Relaxed structures: BaCu2Se2

In BaCu2Se2, every Cu atom was replaced by Li, Ag or Au. Each began in the structure of BaCu2Se2, and the atoms and the lattice relaxed within its symmetry.

BaCu2Se2 (I4/mmm), relaxed in PBE (VASP):
{"group": "I4/mmm", "cell": {"a": 4.072, "c": 13.198}, "sites": [["Ba", "2a", 0, 0, 0], ["Cu", "4d", 0, 0.5, 0.25], ["Se", "4e", 0, 0, 0.3634]]}

BaCu2Se2 (I4/mmm), relaxed in LDA (SIESTA):
{"group": "I4/mmm", "cell": {"a": 3.976, "c": 12.835}, "sites": [["Ba", "2a", 0, 0, 0], ["Cu", "4d", 0, 0.5, 0.25], ["Se", "4e", 0, 0, 0.3654]]}

BaLi2Se2 (I4/mmm), relaxed in r2SCAN (GPAW):
{"group": "I4/mmm", "cell": {"a": 4.147, "c": 13.576}, "sites": [["Ba", "2a", 0, 0, 0], ["Li", "4d", 0, 0.5, 0.25], ["Se", "4e", 0, 0, 0.3624]]}

BaLi2Se2 (I4/mmm), relaxed in LDA (SIESTA):
{"group": "I4/mmm", "cell": {"a": 4.059, "c": 13.216}, "sites": [["Ba", "2a", 0, 0, 0], ["Li", "4d", 0, 0.5, 0.25], ["Se", "4e", 0, 0, 0.364]]}

BaAg2Se2 (I4/mmm), relaxed in PBE (VASP):
{"group": "I4/mmm", "cell": {"a": 4.236, "c": 14.151}, "sites": [["Ag", "4d", 0, 0.5, 0.25], ["Ba", "2a", 0, 0, 0], ["Se", "4e", 0, 0, 0.3786]]}

BaAg2Se2 (I4/mmm), relaxed in LDA (SIESTA):
{"group": "I4/mmm", "cell": {"a": 4.115, "c": 13.8}, "sites": [["Ag", "4d", 0, 0.5, 0.25], ["Ba", "2a", 0, 0, 0], ["Se", "4e", 0, 0, 0.3802]]}

BaAu2Se2 (I4/mmm), unstable to distortion according to a learned potential, relaxed in PBE (VASP):
{"group": "I4/mmm", "cell": {"a": 4.231, "c": 13.895}, "sites": [["Au", "4d", 0, 0.5, 0.25], ["Ba", "2a", 0, 0, 0], ["Se", "4e", 0, 0, 0.384]]}

BaAu2Se2 (I4/mmm), unstable to distortion according to a learned potential, relaxed in LDA (SIESTA):
{"group": "I4/mmm", "cell": {"a": 4.133, "c": 13.568}, "sites": [["Au", "4d", 0, 0.5, 0.25], ["Ba", "2a", 0, 0, 0], ["Se", "4e", 0, 0, 0.3862]]}
